Computed properties of Ag2Au2Br3Cl5 (P1)

This crystal was built from AgAuCl4 (C2/c) by replacing 37.5% of the Cl by Br in an ordered pattern.

Method
r2SCAN+D3(BJ): meta-GGA DFT (our DFT code), gave the structure
HSE06+D3(BJ): hybrid DFT (our DFT code), relaxed for itself
rVV10: plane-wave DFT (our DFT code), relaxed for itself

Computing times, on virtual CPUs of a shared Intel Xeon server
Method | k-points | One run
r2SCAN+D3(BJ) (our DFT code) | 7×7×2 | 4.7 min on 1 CPU
rVV10 (our DFT code) | 7×7×2 | 3.6 min on 1 CPU
TASK (GPAW) | 7×7×2 | not given
HSE06+D3(BJ) (our DFT code) | 5×5×2 | 3.1 min on 2 CPUs
One run is the wall time to compute the 12-atom cell from scratch, at fixed geometry with those k-points, plus any analysis of its bands, orbitals and charges, which differs between methods. Semilocal runs correct the energies, forces and stresses of HSE06+D3(BJ) (our DFT code) for a coarse k-mesh, and a single run's time leaves them out.

The formation energy's elemental references include the Br2 molecule. HSE06+D3(BJ) (our DFT code): In tests on layered crystals, this functional made a layer's own lattice about 1% too small, and put the layers about 3% too close. The HSE06+D3(BJ) k-mesh is coarse, which can put its gap about 0.05 eV off.

Structure
The crystal is triclinic (P1). Its primitive cell in POSCAR format:
Ag2Au2Br3Cl5
1.0
-2.0936 -6.3705 0.1811
2.0198 -6.3447 0.177
0.0292 6.521 11.5503
Cl Br Ag Au
5 3 2 2
Direct
0.102 0.1348 0.9113
0.9043 0.8614 0.0916
0.1366 0.0926 0.4036
0.5426 0.1885 0.3518
0.4515 0.8173 0.6443
0.852 0.8998 0.5923
0.8181 0.4788 0.1579
0.1859 0.5182 0.8444
0.5205 0.4999 0.7558
0.4856 0.5098 0.2487
0.9984 0.0008 0.4974
0.0024 0.9981 0.0012

Properties
Property | r2SCAN+D3(BJ) | HSE06+D3(BJ) | rVV10
Band gap (eV) | 0.70 | 1.77 | 0.38
Formation energy (eV/atom) | −0.530 | −0.445 | −0.524
Volume per atom (Å³) | 25.57 | 25.17 | 25.79
Bulk modulus (GPa) | n/a | n/a | 23
Harmonic-mean electron mass (m_e) | 1.010 | 0.931 | n/a
Harmonic-mean hole mass (m_e) | 1.34 | 1.20 | n/a

In r2SCAN+D3(BJ) the gap is direct; the valence edge is mainly Ag d, Cl p and Br p; the conduction edge is mainly Cl p, Au d and Br p.

Stability
At 0 K, r2SCAN+D3(BJ) finds no imaginary vibration at the zone centre.